Relaxed structures: ZnSiO3

In ZnSiO3, a fraction x of the Si atoms was replaced by Sn. Every composition used one cell of 15 atoms with 3 of these sites, and the atoms and the lattice relaxed.

Zn3SnSi2O9 (C2), relaxed in PBEsol (VASP):
{"group": "C2", "cell": {"a": 8.199, "b": 8.472, "c": 6.336, "beta": 104.74}, "sites": [["O", "2b", 0, 0.9326, 0.5], ["O", "4c", 0.0817, 0.1319, 0.8427], ["O", "4c", 0.1018, 0.6378, 0.8027], ["O", "4c", 0.1946, 0.41, 0.1911], ["O", "4c", 0.2471, 0.1438, 0.5174], ["Si", "4c", 0.1588, 0.0364, 0.667], ["Sn", "2a", 0, 0.5273, 0], ["Zn", "2b", 0, 0.6771, 0.5], ["Zn", "4c", 0.1597, 0.1631, 0.1865]]}

Zn3SnSi2O9 (C2), relaxed in r2SCAN (VASP):
{"group": "C2", "cell": {"a": 8.21, "b": 8.395, "c": 6.344, "beta": 104.78}, "sites": [["O", "2b", 0, 0.9352, 0.5], ["O", "4c", 0.0811, 0.134, 0.8414], ["O", "4c", 0.1012, 0.6331, 0.8019], ["O", "4c", 0.1972, 0.4108, 0.1917], ["O", "4c", 0.2467, 0.1456, 0.5195], ["Si", "4c", 0.1582, 0.0382, 0.6673], ["Sn", "2a", 0, 0.5236, 0], ["Zn", "2b", 0, 0.6771, 0.5], ["Zn", "4c", 0.1611, 0.1618, 0.1876]]}

Zn3Sn2SiO9 (C2), relaxed in PBEsol (VASP):
{"group": "C2", "cell": {"a": 8.434, "b": 8.715, "c": 6.503, "beta": 104.35}, "sites": [["O", "2a", 0, 0.5664, 0], ["O", "4c", 0.07, 0.8158, 0.3462], ["O", "4c", 0.0807, 0.2967, 0.3404], ["O", "4c", 0.1445, 0.0804, 0.6467], ["O", "4c", 0.2349, 0.3127, 0.0381], ["Si", "2b", 0, 0.1966, 0.5], ["Sn", "4c", 0.1766, 0.7014, 0.1662], ["Zn", "2a", 0, 0.3309, 0], ["Zn", "4c", 0.1736, 0.8377, 0.6507]]}

Zn3Sn2SiO9 (C2), relaxed in r2SCAN (VASP):
{"group": "C2", "cell": {"a": 8.453, "b": 8.659, "c": 6.517, "beta": 104.45}, "sites": [["O", "2a", 0, 0.5668, 0], ["O", "4c", 0.0703, 0.8152, 0.3457], ["O", "4c", 0.08, 0.2973, 0.3417], ["O", "4c", 0.1441, 0.0819, 0.6462], ["O", "4c", 0.2351, 0.3113, 0.0382], ["Si", "2b", 0, 0.1973, 0.5], ["Sn", "4c", 0.1766, 0.7013, 0.1661], ["Zn", "2a", 0, 0.3296, 0], ["Zn", "4c", 0.1737, 0.8377, 0.6504]]}

ZnSnO3 (C2), relaxed in HSE06 (VASP):
{"group": "C2", "cell": {"a": 5.874, "b": 8.917, "c": 3.209, "beta": 90.1}, "sites": [["O", "2a", 0, 0.7621, 0], ["O", "4c", 0.2186, 0.0235, 0.5008], ["Sn", "2b", 0, 0.6334, 0.5], ["Zn", "2a", 0, 0.9965, 0]]}

ZnSnO3 (started in C2), relaxed in PBEsol (VASP):
{"group": "Amm2", "cell": {"a": 3.198, "b": 5.863, "c": 8.89}, "sites": [["O", "2a", 0, 0, 0.7657], ["O", "4e", 0.5, 0.216, 0.0212], ["Sn", "2b", 0.5, 0, 0.6331], ["Zn", "2a", 0, 0, 0.9977]]}

ZnSnO3 (C2), relaxed in r2SCAN (VASP):
{"group": "C2", "cell": {"a": 5.882, "b": 8.843, "c": 3.205, "beta": 90.0}, "sites": [["O", "2a", 0, 0.2354, 0], ["O", "4c", 0.2169, 0.9782, 0.5002], ["Sn", "2b", 0, 0.367, 0.5], ["Zn", "2a", 0, 0.0022, 0]]}
